Relaxed structures: Hf3ZrFe4

In Hf3ZrFe4, one Fe atom in 16 (next to 4 Hf and 4 Zr) was replaced by Co or Os. All runs used one cell of 32 atoms, in which the atoms and the lattice relaxed.

Hf3ZrFe4 (P4/mmm), relaxed in PBEsol:
{"group": "P4/mmm", "cell": {"a": 3.103, "c": 12.43}, "sites": [["Fe", "2h", 0.5, 0.5, 0.1245], ["Fe", "2h", 0.5, 0.5, 0.3733], ["Hf", "1a", 0, 0, 0], ["Hf", "2g", 0, 0, 0.2492], ["Zr", "1b", 0, 0, 0.5]]}

Co substituting for Fe (next to 4 Hf and 4 Zr) in Hf3ZrFe4 (P4/mmm), 1 in 16, spin-polarized, relaxed in PBEsol:
{"group": "I4mm", "cell": {"a": 6.206, "c": 24.902}, "sites": [["Co", "2a", 0, 0, 0.4358], ["Fe", "2a", 0, 0, 0.0631], ["Fe", "2a", 0, 0, 0.1876], ["Fe", "2a", 0, 0, 0.312], ["Fe", "2a", 0, 0, 0.5637], ["Fe", "2a", 0, 0, 0.688], ["Fe", "2a", 0, 0, 0.8124], ["Fe", "2a", 0, 0, 0.9367], ["Fe", "4b", 0, 0.5, 0.0634], ["Fe", "4b", 0, 0.5, 0.1878], ["Fe", "4b", 0, 0.5, 0.3123], ["Fe", "4b", 0, 0.5, 0.4367], ["Hf", "8c", 0.2495, 0.2495, 0.8745], ["Hf", "8c", 0.2499, 0.2499, 0.25], ["Hf", "8c", 0.2499, 0.2499, 0.6254], ["Zr", "8c", 0.2497, 0.2497, 0.0001]]}

Co substituting for Fe (next to 4 Hf and 4 Zr) in Hf3ZrFe4 (P4/mmm), 1 in 16, spin-polarized, relaxed in r2SCAN (doubtful):
{"group": "I4mm", "cell": {"a": 6.303, "c": 25.064}, "sites": [["Co", "2a", 0, 0, 0.4355], ["Fe", "2a", 0, 0, 0.0634], ["Fe", "2a", 0, 0, 0.1878], ["Fe", "2a", 0, 0, 0.3119], ["Fe", "2a", 0, 0, 0.5641], ["Fe", "2a", 0, 0, 0.6883], ["Fe", "2a", 0, 0, 0.8121], ["Fe", "2a", 0, 0, 0.9364], ["Fe", "4b", 0, 0.5, 0.0638], ["Fe", "4b", 0, 0.5, 0.1881], ["Fe", "4b", 0, 0.5, 0.3121], ["Fe", "4b", 0, 0.5, 0.4361], ["Hf", "8c", 0.2492, 0.2492, 0.8743], ["Hf", "8c", 0.2496, 0.2496, 0.7499], ["Hf", "8c", 0.25, 0.25, 0.1255], ["Zr", "8c", 0.2494, 0.2494, 0.0003]]}

Os substituting for Fe (next to 4 Hf and 4 Zr) in Hf3ZrFe4 (P4/mmm), 1 in 16, relaxed in PBEsol:
{"group": "I4mm", "cell": {"a": 6.227, "c": 24.94}, "sites": [["Fe", "2a", 0, 0, 0.0644], ["Fe", "2a", 0, 0, 0.1878], ["Fe", "2a", 0, 0, 0.3117], ["Fe", "2a", 0, 0, 0.5638], ["Fe", "2a", 0, 0, 0.6877], ["Fe", "2a", 0, 0, 0.8113], ["Fe", "2a", 0, 0, 0.9366], ["Fe", "4b", 0, 0.5, 0.0639], ["Fe", "4b", 0, 0.5, 0.1878], ["Fe", "4b", 0, 0.5, 0.3117], ["Fe", "4b", 0, 0.5, 0.4366], ["Hf", "8c", 0.2476, 0.2476, 0.8737], ["Hf", "8c", 0.2498, 0.2498, 0.2497], ["Hf", "8c", 0.2498, 0.2498, 0.6257], ["Os", "2a", 0, 0, 0.4367], ["Zr", "8c", 0.2476, 0.2476, 0.0009]]}

Os substituting for Fe (next to 4 Hf and 4 Zr) in Hf3ZrFe4 (P4/mmm), 1 in 16, relaxed in r2SCAN:
{"group": "I4mm", "cell": {"a": 6.278, "c": 25.163}, "sites": [["Fe", "2a", 0, 0, 0.0645], ["Fe", "2a", 0, 0, 0.1879], ["Fe", "2a", 0, 0, 0.3115], ["Fe", "2a", 0, 0, 0.564], ["Fe", "2a", 0, 0, 0.6878], ["Fe", "2a", 0, 0, 0.8113], ["Fe", "2a", 0, 0, 0.9364], ["Fe", "4b", 0, 0.5, 0.0641], ["Fe", "4b", 0, 0.5, 0.1878], ["Fe", "4b", 0, 0.5, 0.3116], ["Fe", "4b", 0, 0.5, 0.4364], ["Hf", "8c", 0.2479, 0.2479, 0.8737], ["Hf", "8c", 0.2498, 0.2498, 0.2497], ["Hf", "8c", 0.2498, 0.2498, 0.6258], ["Os", "2a", 0, 0, 0.4366], ["Zr", "8c", 0.2478, 0.2478, 0.0008]]}
